Relaxed structures: LuVO4

Hydrostatic pressure was applied to LuVO4. The atoms and the lattice relaxed at each pressure.

LuVO4 (I41/amd), at 3 GPa, relaxed in PBEsol (VASP):
{"group": "I4_1/amd", "origin": 2, "cell": {"a": 6.966, "c": 6.158}, "sites": [["Lu", "4b", 0, 0.25, 0.375], ["O", "16h", 0, 0.0617, 0.6984], ["V", "4a", 0, 0.25, 0.875]]}

LuVO4 (I41/amd), at 3 GPa, relaxed in LDA (GPAW):
{"group": "I4_1/amd", "origin": 2, "cell": {"a": 6.88, "c": 6.075}, "sites": [["Lu", "4b", 0, 0.25, 0.375], ["O", "16h", 0, 0.0619, 0.6988], ["V", "4a", 0, 0.25, 0.875]]}

LuVO4 (I41/amd), at 6 GPa, relaxed in PBEsol (VASP):
{"group": "I4_1/amd", "origin": 2, "cell": {"a": 6.92, "c": 6.129}, "sites": [["Lu", "4b", 0, 0.25, 0.375], ["O", "16h", 0, 0.0611, 0.698], ["V", "4a", 0, 0.25, 0.875]]}

LuVO4 (I41/amd), at 6 GPa, relaxed in LDA (GPAW):
{"group": "I4_1/amd", "origin": 2, "cell": {"a": 6.839, "c": 6.049}, "sites": [["Lu", "4b", 0, 0.25, 0.375], ["O", "16h", 0, 0.0613, 0.6985], ["V", "4a", 0, 0.25, 0.875]]}

LuVO4 (I41/amd), at 9 GPa, relaxed in PBEsol (VASP):
{"group": "I4_1/amd", "origin": 2, "cell": {"a": 6.879, "c": 6.102}, "sites": [["Lu", "4b", 0, 0.25, 0.375], ["O", "16h", 0, 0.0605, 0.6977], ["V", "4a", 0, 0.25, 0.875]]}

LuVO4 (I41/amd), at 9 GPa, relaxed in LDA (GPAW):
{"group": "I4_1/amd", "origin": 2, "cell": {"a": 6.801, "c": 6.023}, "sites": [["Lu", "4b", 0, 0.25, 0.375], ["O", "16h", 0, 0.0608, 0.6983], ["V", "4a", 0, 0.25, 0.875]]}
